Computed properties of GeHfCSn (R3m)

This crystal was built from GeSiCSn (R3m; itself made from SiGe by substitution) by replacing Si by Hf.

How was it computed?
Structure relaxed by rev-vdW-DF2 in the program VASP.

Computing times, on virtual CPUs of a shared server
Method | k-points | One run
rev-vdW-DF2 (VASP) | 12×12×12 | 3 min on 4 CPUs
One run is the wall time to compute the 4-atom cell from scratch, at fixed geometry with those k-points, plus any analysis of its bands, orbitals and charges, which differs between methods.

The cell's proportions changed by 41% as it relaxed. The density of states is a broadened average over interpolated bands, and can be 20% or more from the value at the Fermi level itself. The formation energy's elemental references include diamond-cubic C. The Fermi velocity is from interpolated bands, which at times puts it 10 to 20% too low.

What does the calculation predict?
Property | rev-vdW-DF2
Formation energy (eV/atom) | 0.190
Volume per atom (Å³) | 20.88
Density of states at E_F (states/eV per atom) | 0.38
Mean Fermi velocity (10⁵ m/s) | 7.1

It has no band gap in rev-vdW-DF2.

What is known of its stability?
In rev-vdW-DF2 it is unstable against its elements.

Where are the atoms?
The crystal is trigonal (R3m). Its primitive cell in JSON:
{"lattice_angstrom": [[-3.7211, 0.0, 0.0], [1.8605, -3.2225, 0.0], [1.8605, 1.0742, 6.9646]], "species": ["C", "Hf", "Ge", "Sn"], "fractional": [[0.7445, 0.8722, 0.6167], [0.0283, 0.5142, 0.5425], [0.7705, 0.3852, 0.1557], [0.9568, 0.9784, 0.9352]]}